Relaxed structures: C10H4Br2N4S4

Hydrostatic pressure was applied to C10H4Br2N4S4. The atoms and the lattice relaxed at each pressure.

C10H4Br2N4S4 (P21/c), relaxed in r2SCAN+D4 (our DFT code):
{"group": "P2_1/c", "cell": {"a": 11.37, "b": 6.051, "c": 11.074, "beta": 108.12}, "sites": [["Br", "4e", 0.0756, 0.0109, 0.8309], ["C", "4e", 0.1461, 0.1451, 0.5228], ["C", "4e", 0.1612, 0.2431, 0.4173], ["C", "4e", 0.2242, 0.5404, 0.0608], ["C", "4e", 0.2961, 0.5798, 0.9837], ["C", "4e", 0.3837, 0.7408, 0.4906], ["H", "4e", 0.0813, 0.2028, 0.5693], ["H", "4e", 0.2274, 0.6447, 0.141], ["N", "4e", 0.3983, 0.603, 0.5869], ["N", "4e", 0.4354, 0.7395, 0.3985], ["S", "4e", 0.269, 0.1128, 0.3629], ["S", "4e", 0.4701, 0.1076, 0.1502]]}

C10H4Br2N4S4 (P21/c), relaxed in LDA (SIESTA):
{"group": "P2_1/c", "cell": {"a": 11.149, "b": 6.01, "c": 10.588, "beta": 110.71}, "sites": [["Br", "4e", 0.0724, 0.5161, 0.32], ["C", "4e", 0.1414, 0.163, 0.5235], ["C", "4e", 0.1593, 0.2339, 0.9135], ["C", "4e", 0.2204, 0.5301, 0.0642], ["C", "4e", 0.2941, 0.5684, 0.9837], ["C", "4e", 0.3824, 0.7468, 0.4905], ["H", "4e", 0.0718, 0.2234, 0.5705], ["H", "4e", 0.2236, 0.6435, 0.1494], ["N", "4e", 0.395, 0.5999, 0.5895], ["N", "4e", 0.4357, 0.7474, 0.895], ["S", "4e", 0.2693, 0.1313, 0.359], ["S", "4e", 0.4668, 0.1201, 0.1546]]}

C10H4Br2N4S4 (P21/c), at 1 GPa, relaxed in r2SCAN+D4 (our DFT code):
{"group": "P2_1/c", "cell": {"a": 11.054, "b": 6.11, "c": 10.594, "beta": 109.41}, "sites": [["Br", "4e", 0.071, 0.0083, 0.8336], ["C", "4e", 0.1408, 0.1405, 0.5279], ["C", "4e", 0.1578, 0.2435, 0.4205], ["C", "4e", 0.219, 0.547, 0.0651], ["C", "4e", 0.2928, 0.5824, 0.9852], ["C", "4e", 0.3814, 0.7386, 0.4907], ["H", "4e", 0.0739, 0.1956, 0.5754], ["H", "4e", 0.2208, 0.6557, 0.1462], ["N", "4e", 0.3944, 0.5965, 0.5885], ["N", "4e", 0.4354, 0.7427, 0.3964], ["S", "4e", 0.2675, 0.1157, 0.363], ["S", "4e", 0.4669, 0.1148, 0.1535]]}

C10H4Br2N4S4 (P21/c), at 1 GPa, relaxed in LDA (SIESTA):
{"group": "P2_1/c", "cell": {"a": 10.8, "b": 6.077, "c": 10.385, "beta": 111.85}, "sites": [["Br", "4e", 0.0711, 0.5214, 0.3182], ["C", "4e", 0.1384, 0.1674, 0.523], ["C", "4e", 0.1591, 0.2284, 0.9132], ["C", "4e", 0.217, 0.5276, 0.0633], ["C", "4e", 0.2929, 0.5658, 0.9823], ["C", "4e", 0.3814, 0.748, 0.4887], ["H", "4e", 0.0662, 0.2284, 0.5694], ["H", "4e", 0.2184, 0.6426, 0.1482], ["N", "4e", 0.3944, 0.6034, 0.5901], ["N", "4e", 0.4345, 0.7488, 0.8909], ["S", "4e", 0.2709, 0.1354, 0.3578], ["S", "4e", 0.4669, 0.115, 0.1588]]}

C10H4Br2N4S4 (P21/c), at 2 GPa, relaxed in r2SCAN+D4 (our DFT code):
{"group": "P2_1/c", "cell": {"a": 10.893, "b": 6.119, "c": 10.307, "beta": 110.14}, "sites": [["Br", "4e", 0.0685, 0.0049, 0.8352], ["C", "4e", 0.1379, 0.1388, 0.5305], ["C", "4e", 0.1562, 0.2451, 0.4221], ["C", "4e", 0.216, 0.5503, 0.0671], ["C", "4e", 0.2907, 0.5834, 0.9855], ["C", "4e", 0.3798, 0.7376, 0.4903], ["H", "4e", 0.0697, 0.1926, 0.5786], ["H", "4e", 0.217, 0.6619, 0.1487], ["N", "4e", 0.3918, 0.5926, 0.5888], ["N", "4e", 0.4355, 0.7451, 0.3947], ["S", "4e", 0.2667, 0.1184, 0.3625], ["S", "4e", 0.4647, 0.1193, 0.1554]]}

C10H4Br2N4S4 (P21/c), at 2 GPa, relaxed in LDA (SIESTA):
{"group": "P2_1/c", "cell": {"a": 10.696, "b": 6.105, "c": 10.111, "beta": 112.41}, "sites": [["Br", "4e", 0.0684, 0.5174, 0.3212], ["C", "4e", 0.1353, 0.1592, 0.5266], ["C", "4e", 0.1572, 0.2332, 0.9159], ["C", "4e", 0.2136, 0.5364, 0.0658], ["C", "4e", 0.2902, 0.5712, 0.9829], ["C", "4e", 0.3794, 0.7442, 0.4884], ["H", "4e", 0.0617, 0.2179, 0.5731], ["H", "4e", 0.2144, 0.6543, 0.151], ["N", "4e", 0.3907, 0.5962, 0.5897], ["N", "4e", 0.4349, 0.7469, 0.8901], ["S", "4e", 0.2694, 0.1332, 0.358], ["S", "4e", 0.4637, 0.1219, 0.1595]]}

C10H4Br2N4S4 (P21/c), at 3 GPa, relaxed in r2SCAN+D4 (our DFT code):
{"group": "P2_1/c", "cell": {"a": 10.807, "b": 6.116, "c": 10.061, "beta": 110.62}, "sites": [["Br", "4e", 0.0663, 0.0041, 0.8375], ["C", "4e", 0.1358, 0.1352, 0.5336], ["C", "4e", 0.1546, 0.2445, 0.424], ["C", "4e", 0.2137, 0.5551, 0.0695], ["C", "4e", 0.2888, 0.5857, 0.986], ["C", "4e", 0.3783, 0.7356, 0.49], ["H", "4e", 0.0668, 0.1874, 0.5823], ["H", "4e", 0.2141, 0.6693, 0.1516], ["N", "4e", 0.3889, 0.5873, 0.5887], ["N", "4e", 0.4358, 0.7475, 0.394], ["S", "4e", 0.2655, 0.1192, 0.3622], ["S", "4e", 0.4624, 0.1251, 0.1563]]}

C10H4Br2N4S4 (P21/c), at 3 GPa, relaxed in LDA (SIESTA):
{"group": "P2_1/c", "cell": {"a": 10.705, "b": 6.133, "c": 9.74, "beta": 112.53}, "sites": [["Br", "4e", 0.0642, 0.5064, 0.3305], ["C", "4e", 0.1322, 0.1414, 0.5341], ["C", "4e", 0.1536, 0.2462, 0.9212], ["C", "4e", 0.2097, 0.5539, 0.0714], ["C", "4e", 0.286, 0.5829, 0.9847], ["C", "4e", 0.3763, 0.7363, 0.4889], ["H", "4e", 0.0577, 0.1954, 0.582], ["H", "4e", 0.2101, 0.6754, 0.1574], ["N", "4e", 0.3843, 0.5818, 0.5887], ["N", "4e", 0.4362, 0.7442, 0.8916], ["S", "4e", 0.2654, 0.1254, 0.3584], ["S", "4e", 0.4581, 0.1359, 0.158]]}

C10H4Br2N4S4 (P21/c), at 4 GPa, relaxed in r2SCAN+D4 (our DFT code):
{"group": "P2_1/c", "cell": {"a": 10.751, "b": 6.106, "c": 9.861, "beta": 110.99}, "sites": [["Br", "4e", 0.0647, 0.003, 0.8393], ["C", "4e", 0.1343, 0.1326, 0.5359], ["C", "4e", 0.1535, 0.2441, 0.4253], ["C", "4e", 0.2119, 0.5588, 0.0714], ["C", "4e", 0.2872, 0.5876, 0.9862], ["C", "4e", 0.377, 0.734, 0.4897], ["H", "4e", 0.0647, 0.1837, 0.5852], ["H", "4e", 0.212, 0.6751, 0.1539], ["N", "4e", 0.3865, 0.5828, 0.5884], ["N", "4e", 0.436, 0.7495, 0.3934], ["S", "4e", 0.2644, 0.1197, 0.3615], ["S", "4e", 0.4604, 0.1301, 0.157]]}

C10H4Br2N4S4 (P21/c), at 4 GPa, relaxed in LDA (SIESTA):
{"group": "P2_1/c", "cell": {"a": 10.73, "b": 6.12, "c": 9.476, "beta": 112.6}, "sites": [["Br", "4e", 0.0615, 0.5031, 0.3358], ["C", "4e", 0.1304, 0.1325, 0.5384], ["C", "4e", 0.1516, 0.2486, 0.4237], ["C", "4e", 0.2072, 0.5636, 0.0744], ["C", "4e", 0.2832, 0.589, 0.985], ["C", "4e", 0.3741, 0.7319, 0.4886], ["H", "4e", 0.0553, 0.1832, 0.5871], ["H", "4e", 0.2072, 0.688, 0.1611], ["N", "4e", 0.3799, 0.5729, 0.5875], ["N", "4e", 0.437, 0.7421, 0.8924], ["S", "4e", 0.2627, 0.1228, 0.3574], ["S", "4e", 0.4546, 0.1451, 0.1571]]}
